Relaxed structures: Ta3N5

A uniaxial stress strained Ta3N5 along [100]. Positive strain is tensile. The atoms and the rest of the lattice relaxed, so that the only stress is the imposed one.

Ta3N5 (Cmcm), -3% uniaxial strain along [100], relaxed in r2SCAN (VASP):
{"group": "Cmcm", "cell": {"a": 3.764, "b": 10.407, "c": 10.407}, "sites": [["N", "4c", 0, 0.2342, 0.75], ["N", "8f", 0, 0.0467, 0.1183], ["N", "8f", 0, 0.304, 0.0747], ["Ta", "4c", 0, 0.1931, 0.25], ["Ta", "8f", 0, 0.1318, 0.5592]]}

Ta3N5 (Cmcm), -3% uniaxial strain along [100], relaxed in PBEsol (VASP):
{"group": "Cmcm", "cell": {"a": 3.767, "b": 10.361, "c": 10.338}, "sites": [["N", "4c", 0, 0.2325, 0.75], ["N", "8f", 0, 0.0466, 0.1195], ["N", "8f", 0, 0.3044, 0.074], ["Ta", "4c", 0, 0.1952, 0.25], ["Ta", "8f", 0, 0.132, 0.5587]]}

Ta3N5 (Cmcm), -1.5% uniaxial strain along [100], relaxed in r2SCAN (VASP):
{"group": "Cmcm", "cell": {"a": 3.822, "b": 10.342, "c": 10.356}, "sites": [["N", "4c", 0, 0.2356, 0.75], ["N", "8f", 0, 0.0469, 0.1186], ["N", "8f", 0, 0.3061, 0.0743], ["Ta", "4c", 0, 0.1949, 0.25], ["Ta", "8f", 0, 0.1326, 0.5596]]}

Ta3N5 (Cmcm), -1.5% uniaxial strain along [100], relaxed in PBEsol (VASP):
{"group": "Cmcm", "cell": {"a": 3.825, "b": 10.293, "c": 10.289}, "sites": [["N", "4c", 0, 0.2341, 0.75], ["N", "8f", 0, 0.0468, 0.1198], ["N", "8f", 0, 0.3066, 0.0736], ["Ta", "4c", 0, 0.1971, 0.25], ["Ta", "8f", 0, 0.1329, 0.559]]}

Ta3N5 (Cmcm), +1.5% uniaxial strain along [100], relaxed in r2SCAN (VASP):
{"group": "Cmcm", "cell": {"a": 3.938, "b": 10.213, "c": 10.267}, "sites": [["N", "4c", 0, 0.2383, 0.75], ["N", "8f", 0, 0.0473, 0.1191], ["N", "8f", 0, 0.3099, 0.0738], ["Ta", "4c", 0, 0.1986, 0.25], ["Ta", "8f", 0, 0.1341, 0.5603]]}

Ta3N5 (Cmcm), +1.5% uniaxial strain along [100], relaxed in PBEsol (VASP):
{"group": "Cmcm", "cell": {"a": 3.942, "b": 10.155, "c": 10.203}, "sites": [["N", "4c", 0, 0.2373, 0.75], ["N", "8f", 0, 0.0473, 0.1203], ["N", "8f", 0, 0.3109, 0.0729], ["Ta", "4c", 0, 0.2008, 0.25], ["Ta", "8f", 0, 0.1346, 0.5595]]}

Ta3N5 (Cmcm), +3% uniaxial strain along [100], relaxed in r2SCAN (VASP):
{"group": "Cmcm", "cell": {"a": 3.997, "b": 10.151, "c": 10.229}, "sites": [["N", "4c", 0, 0.2395, 0.75], ["N", "8f", 0, 0.0475, 0.1193], ["N", "8f", 0, 0.3117, 0.0736], ["Ta", "4c", 0, 0.2004, 0.25], ["Ta", "8f", 0, 0.1349, 0.5606]]}

Ta3N5 (Cmcm), +3% uniaxial strain along [100], relaxed in PBEsol (VASP):
{"group": "Cmcm", "cell": {"a": 4.0, "b": 10.088, "c": 10.167}, "sites": [["N", "4c", 0, 0.2388, 0.75], ["N", "8f", 0, 0.0475, 0.1206], ["N", "8f", 0, 0.3129, 0.0726], ["Ta", "4c", 0, 0.2027, 0.25], ["Ta", "8f", 0, 0.1355, 0.5598]]}

Ta3N5 (Cmcm), +3% uniaxial strain along [100], other dimensions held, relaxed in r2SCAN (VASP):
{"group": "Cmcm", "cell": {"a": 3.997, "b": 10.277, "c": 10.31}, "sites": [["N", "4c", 0, 0.2393, 0.75], ["N", "8f", 0, 0.0473, 0.1185], ["N", "8f", 0, 0.31, 0.0742], ["Ta", "4c", 0, 0.1995, 0.25], ["Ta", "8f", 0, 0.1341, 0.5603]]}

Ta3N5 (Cmcm), +3% uniaxial strain along [100], other dimensions held, relaxed in PBEsol (VASP):
{"group": "Cmcm", "cell": {"a": 4.0, "b": 10.223, "c": 10.244}, "sites": [["N", "4c", 0, 0.2385, 0.75], ["N", "8f", 0, 0.0474, 0.1197], ["N", "8f", 0, 0.311, 0.0733], ["Ta", "4c", 0, 0.2014, 0.25], ["Ta", "8f", 0, 0.1347, 0.5596]]}
